Relaxed structures: Be2HgZnSe4

In Be2HgZnSe4, every Se atom was replaced by S or Te. Each began in the structure of Be2HgZnSe4, and the atoms and the lattice relaxed within its symmetry.

Be2HgZnTe4 (Cm), relaxed in PBEsol:
{"group": "Cm", "cell": {"a": 14.036, "b": 4.192, "c": 7.283, "beta": 99.84}, "sites": [["Be", "2a", 0.2468, 0.5, 0.2444], ["Be", "2a", 0.2516, 0, 0.7547], ["Hg", "2a", 0.0064, 0.5, 0.5042], ["Te", "2a", 0.191, 0, 0.0632], ["Te", "2a", 0.2055, 0.5, 0.5685], ["Te", "2a", 0.4208, 0.5, 0.2917], ["Te", "2a", 0.4266, 0, 0.8237], ["Zn", "2a", 0.0014, 0, 0.9996]]}

Be2HgZnTe4 (Cm), relaxed in r2SCAN:
{"group": "Cm", "cell": {"a": 14.165, "b": 4.229, "c": 7.353, "beta": 99.83}, "sites": [["Be", "2a", 0.2474, 0.5, 0.2443], ["Be", "2a", 0.2523, 0, 0.7549], ["Hg", "2a", 0.0066, 0.5, 0.5041], ["Te", "2a", 0.1902, 0, 0.0629], ["Te", "2a", 0.2051, 0.5, 0.5684], ["Te", "2a", 0.4209, 0.5, 0.292], ["Te", "2a", 0.427, 0, 0.8235], ["Zn", "2a", 0.0006, 0, 0.9999]]}

Be2HgZnS4 (Cm), held on the lattice of Be2HgZnSe4, relaxed in HSE06:
{"group": "Cm", "cell": {"a": 13.152, "b": 3.896, "c": 6.78, "beta": 99.73}, "sites": [["Be", "2a", 0.2519, 0.5, 0.242], ["Be", "2a", 0.2563, 0, 0.7579], ["Hg", "2a", 0.0079, 0.5, 0.5036], ["S", "2a", 0.1914, 0, 0.0632], ["S", "2a", 0.2066, 0.5, 0.5713], ["S", "2a", 0.4166, 0.5, 0.2893], ["S", "2a", 0.4229, 0, 0.8231], ["Zn", "2a", 0.4964, 0.5, 0.9996]]}

Be2HgZnS4 (Cm), held on the lattice of Be2HgZnSe4, relaxed in PBEsol:
{"group": "Cm", "cell": {"a": 13.05, "b": 3.868, "c": 6.736, "beta": 99.73}, "sites": [["Be", "2a", 0.2505, 0.5, 0.2427], ["Be", "2a", 0.2559, 0, 0.7572], ["Hg", "2a", 0.0075, 0.5, 0.5039], ["S", "2a", 0.1905, 0, 0.0631], ["S", "2a", 0.2074, 0.5, 0.5708], ["S", "2a", 0.4167, 0.5, 0.2875], ["S", "2a", 0.424, 0, 0.8251], ["Zn", "2a", 0.4975, 0.5, 0.9998]]}

Be2HgZnS4 (Cm), held on the lattice of Be2HgZnSe4, relaxed in r2SCAN:
{"group": "Cm", "cell": {"a": 13.15, "b": 3.892, "c": 6.785, "beta": 99.72}, "sites": [["Be", "2a", 0.2511, 0.5, 0.2411], ["Be", "2a", 0.2567, 0, 0.7577], ["Hg", "2a", 0.0086, 0.5, 0.5039], ["S", "2a", 0.1898, 0, 0.0632], ["S", "2a", 0.2076, 0.5, 0.5719], ["S", "2a", 0.4161, 0.5, 0.2871], ["S", "2a", 0.4236, 0, 0.8252], ["Zn", "2a", 0.4965, 0.5, 0]]}
